Relaxed structures: HfZrSn

One point defect at a time was put into HfZrSn: Sn vacancy; Hf-on-Sn antisite. The perfect cell has 24 atoms. Its lattice was held, and the atoms relaxed.

HfZrSn (Pnma), relaxed in PBEsol:
{"group": "Pnma", "cell": {"a": 5.873, "b": 4.809, "c": 9.049}, "sites": [["Hf", "4c", 0.1505, 0.25, 0.033], ["Sn", "4c", 0.172, 0.25, 0.3642], ["Zr", "4c", 0.1137, 0.25, 0.6951]]}

A neutral Sn vacancy in HfZrSn (Pnma), 24-atom cell, relaxed in r2SCAN:
23
Lattice="-5.9402 4.8429 0 5.9402 4.8429 0 0 -4.8429 -9.1378" pbc="T T T"
Hf -0.982 -1.228 -8.828
Hf -0.982 3.65 -8.828
Sn 1.903 -1.2 -7.95
Sn 1.903 3.621 -7.95
Zr -2.333 1.211 -7.324
Zr 3.603 1.211 -7.327
Zr -5.315 1.211 -6.404
Zr 0.657 1.211 -6.338
Sn -1.019 -1.208 -5.78
Sn -1.019 3.63 -5.78
Hf -3.839 3.606 -4.896
Hf 2.101 3.658 -4.896
Hf -2.026 1.211 -4.169
Hf 3.893 1.211 -4.238
Sn 1.071 1.211 -3.347
Sn 1.089 6.054 -3.307
Zr -0.574 3.639 -2.734
Zr 5.366 3.626 -2.734
Zr -3.535 3.534 -1.822
Zr 2.405 3.731 -1.822
Sn -2 6.054 -1.228
Hf 0.771 1.211 -0.432
Hf 0.811 6.054 -0.273

A neutral Sn vacancy in HfZrSn (Pnma), 24-atom cell, relaxed in PBEsol:
23
Lattice="-5.8731 4.8091 0 5.8731 4.8091 0 0 -4.8091 -9.0491" pbc="T T T"
Hf -0.961 -1.206 -8.741
Hf -0.961 3.611 -8.741
Sn 1.895 -1.2 -7.865
Sn 1.895 3.604 -7.865
Zr -2.288 1.202 -7.253
Zr 3.59 1.202 -7.293
Zr -5.236 1.202 -6.339
Zr 0.677 1.202 -6.275
Sn -0.992 -1.196 -5.724
Sn -0.992 3.601 -5.724
Hf -3.794 3.583 -4.845
Hf 2.079 3.631 -4.845
Hf 3.842 1.202 -4.209
Hf -2.008 1.202 -4.112
Sn 1.047 1.202 -3.309
Sn 1.048 6.011 -3.291
Zr -0.586 3.618 -2.707
Zr 5.288 3.596 -2.707
Zr -3.513 3.496 -1.799
Zr 2.36 3.717 -1.799
Sn -2.007 6.011 -1.222
Hf 0.741 1.202 -0.417
Hf 0.799 6.011 -0.272

A neutral Hf-on-Sn antisite in HfZrSn (Pnma), 24-atom cell, relaxed in r2SCAN:
24
Lattice="-5.9402 4.8429 0 5.9402 4.8429 0 0 -4.8429 -9.1378" pbc="T T T"
Hf -0.929 -1.247 -8.869
Hf -0.929 3.668 -8.869
Sn 1.901 -1.205 -7.874
Sn 1.901 3.627 -7.874
Zr -2.324 1.211 -7.355
Zr 3.597 1.211 -7.395
Zr -5.252 1.211 -6.272
Zr 0.63 1.211 -6.34
Sn -1.049 -1.254 -5.831
Sn -1.049 3.675 -5.831
Hf 2.052 3.604 -4.865
Hf -3.889 3.66 -4.865
Hf -1.997 1.211 -4.357
Hf 3.784 1.211 -4.268
Sn 0.931 1.211 -3.259
Sn 1.224 6.054 -3.25
Zr 5.287 3.514 -2.808
Zr -0.653 3.751 -2.808
Zr -3.611 3.641 -1.76
Zr 2.33 3.623 -1.76
Hf -1.802 1.211 -1.371
Sn -1.945 6.054 -1.237
Hf 0.859 6.054 -0.289
Hf 0.932 1.211 -0.244

A neutral Hf-on-Sn antisite in HfZrSn (Pnma), 24-atom cell, relaxed in PBEsol:
24
Lattice="-5.8731 4.8091 0 5.8731 4.8091 0 0 -4.8091 -9.0491" pbc="T T T"
Hf -0.921 -1.238 -8.788
Hf -0.921 3.642 -8.788
Sn 1.889 -1.196 -7.791
Sn 1.889 3.601 -7.791
Zr -2.286 1.202 -7.292
Zr 3.576 1.202 -7.324
Zr 0.639 1.202 -6.265
Zr -5.182 1.202 -6.215
Sn -1.025 -1.238 -5.781
Sn -1.025 3.642 -5.781
Hf -3.839 3.633 -4.809
Hf 2.034 3.581 -4.809
Hf -1.986 1.202 -4.31
Hf 3.758 1.202 -4.24
Sn 0.929 1.202 -3.225
Sn 1.173 6.011 -3.222
Zr 5.214 3.506 -2.789
Zr -0.659 3.708 -2.789
Zr -3.584 3.605 -1.734
Zr 2.289 3.608 -1.734
Hf -1.793 1.202 -1.356
Sn -1.935 6.011 -1.238
Hf 0.845 6.011 -0.276
Hf 0.923 1.202 -0.245
